Relaxed structures: B3NPAs

One point defect at a time was put into B3NPAs: B vacancy (next to 2 N); B-on-As antisite; N-on-As antisite. The perfect cell has 24 atoms. Its lattice was held, and the atoms relaxed.

A neutral B vacancy (next to 2 N) in B3NPAs (Cm), 24-atom cell, relaxed in r2SCAN:
23
Lattice="0 -5.8901 0 -5.8332 -2.9451 -0.4091 1.3989 -2.9451 -7.5416" pbc="T T T"
B -3.864 -8.835 -7.809
B -3.882 -5.89 -7.771
B -0.915 -7.381 -7.504
B -0.915 -4.399 -7.504
N -3.989 -8.835 -6.279
N -3.959 -5.89 -6.246
N -1.074 -7.625 -6.127
N -1.074 -4.155 -6.127
B -4.006 -10.301 -5.681
B -4.006 -7.369 -5.681
B -1.109 -8.835 -5.45
As -1.294 -5.89 -3.678
As -4.2 -7.37 -3.637
As -4.2 -4.411 -3.637
As -1.293 -2.945 -3.406
B -3.158 -5.89 -2.812
B -3.186 -2.945 -2.738
B -0.278 -4.473 -2.556
B -0.278 -1.418 -2.556
P -3.351 -5.89 -0.922
P -3.372 -2.945 -0.822
P -0.41 -4.423 -0.648
P -0.41 -1.467 -0.648

A neutral B vacancy (next to 2 N) in B3NPAs (Cm), 24-atom cell, relaxed in PBEsol:
23
Lattice="0 -5.8482 0 -5.8154 -2.9241 -0.4 1.406 -2.9241 -7.5364" pbc="T T T"
B -3.824 -8.772 -7.798
B -3.849 -5.848 -7.753
B -0.886 -7.324 -7.488
B -0.886 -4.372 -7.488
N -3.967 -8.772 -6.271
N -3.937 -5.848 -6.232
N -1.014 -7.556 -6.099
N -1.014 -4.14 -6.099
B -4.01 -10.228 -5.678
B -4.01 -7.316 -5.678
B -1.092 -8.772 -5.43
As -1.308 -5.848 -3.723
As -4.204 -7.319 -3.633
As -4.204 -4.378 -3.633
As -1.297 -2.924 -3.395
B -3.146 -5.848 -2.802
B -3.18 -2.924 -2.721
B -0.287 -4.459 -2.557
B -0.287 -1.389 -2.557
P -3.331 -5.848 -0.91
P -3.361 -2.924 -0.811
P -0.411 -4.393 -0.653
P -0.411 -1.455 -0.653

A neutral B-on-As antisite in B3NPAs (Cm), 24-atom cell, relaxed in r2SCAN:
24
Lattice="0 -5.8901 0 -5.8332 -2.9451 -0.4091 1.3989 -2.9451 -7.5416" pbc="T T T"
B -3.861 -8.835 -7.871
B -3.878 -5.89 -7.8
B -0.955 -7.367 -7.55
B -0.955 -4.414 -7.55
N -3.977 -8.835 -6.316
N -3.973 -5.89 -6.268
N -1.079 -7.385 -6.016
N -1.079 -4.396 -6.016
B -4.006 -10.297 -5.688
B -4.006 -7.373 -5.688
B -1.122 -8.835 -5.445
B -1.145 -5.89 -5.253
As -4.192 -7.359 -3.642
As -4.192 -4.422 -3.642
B -1.324 -5.89 -3.513
As -1.259 -2.945 -3.415
B -2.967 -5.89 -2.854
B -3.157 -2.945 -2.761
B -0.333 -7.16 -2.632
B -0.333 -4.62 -2.632
P -3.309 -5.89 -0.921
P -3.346 -2.945 -0.846
P -0.439 -4.438 -0.697
P -0.439 -1.452 -0.697

A neutral B-on-As antisite in B3NPAs (Cm), 24-atom cell, relaxed in PBEsol:
24
Lattice="0 -5.8482 0 -5.8154 -2.9241 -0.4 1.406 -2.9241 -7.5364" pbc="T T T"
B -3.827 -8.772 -7.86
B -3.845 -5.848 -7.784
B -0.93 -7.313 -7.537
B -0.93 -4.384 -7.537
N -3.949 -8.772 -6.306
N -3.946 -5.848 -6.254
N -1.062 -7.325 -6.004
N -1.062 -4.372 -6.004
B -3.988 -10.224 -5.682
B -3.988 -7.321 -5.682
B -1.112 -8.772 -5.437
B -1.138 -5.848 -5.252
As -4.187 -7.308 -3.635
As -4.187 -4.389 -3.635
B -1.327 -5.848 -3.513
As -1.249 -2.924 -3.406
B -2.953 -5.848 -2.844
B -3.14 -2.924 -2.748
B -0.336 -7.087 -2.631
B -0.336 -4.609 -2.631
P -3.297 -5.848 -0.915
P -3.336 -2.924 -0.84
P -0.439 -4.408 -0.698
P -0.439 -1.44 -0.698

A neutral N-on-As antisite in B3NPAs (Cm), 24-atom cell, relaxed in r2SCAN:
24
Lattice="0 -5.8901 0 -5.8332 -2.9451 -0.4091 1.3989 -2.9451 -7.5416" pbc="T T T"
B -3.914 -5.89 -7.841
B -1 -7.342 -7.514
B -1 -4.438 -7.514
N -4.033 -8.835 -6.341
N -3.984 -5.89 -6.29
N -1.042 -7.37 -5.938
N -1.042 -4.41 -5.938
B -3.994 -10.323 -5.716
B -3.994 -7.347 -5.716
B -1.088 -8.835 -5.402
B -0.965 -5.89 -5.127
As -4.13 -7.385 -3.65
As -4.13 -4.395 -3.65
N -0.814 -5.89 -3.624
As -1.238 -2.945 -3.418
B -0.372 -7.129 -2.794
B -0.372 -4.651 -2.794
B -3.14 -2.945 -2.762
B -3.456 -5.89 -2.668
P -3.344 -5.89 -0.784
P -3.35 -2.945 -0.819
P -0.474 -4.475 -0.743
P -0.474 -1.415 -0.743
B -5.374 -5.89 -0.387

A neutral N-on-As antisite in B3NPAs (Cm), 24-atom cell, relaxed in PBEsol (doubtful: this method may have relaxed the cell to another structure than the given one):
24
Lattice="0 -5.8482 0 -5.8154 -2.9241 -0.4 1.406 -2.9241 -7.5364" pbc="T T T"
B -3.883 -5.848 -7.812
B -0.957 -7.284 -7.498
B -0.957 -4.413 -7.498
N -3.937 -8.772 -6.37
N -3.966 -5.848 -6.271
N -1.065 -7.286 -5.909
N -1.065 -4.41 -5.909
B -3.967 -10.222 -5.721
B -3.967 -7.323 -5.721
B -1.129 -8.772 -5.372
B -1.092 -5.848 -5.171
As -4.133 -7.311 -3.649
As -4.133 -4.386 -3.649
N -1.175 -5.848 -3.457
As -1.293 -2.924 -3.383
B -2.892 -5.848 -2.89
B -0.428 -7.1 -2.721
B -0.428 -4.596 -2.721
B -3.192 -2.924 -2.732
P -3.237 -5.848 -0.887
P -3.354 -2.924 -0.803
P -0.459 -4.422 -0.715
P -0.459 -1.427 -0.715
B -5.243 -5.848 -0.424
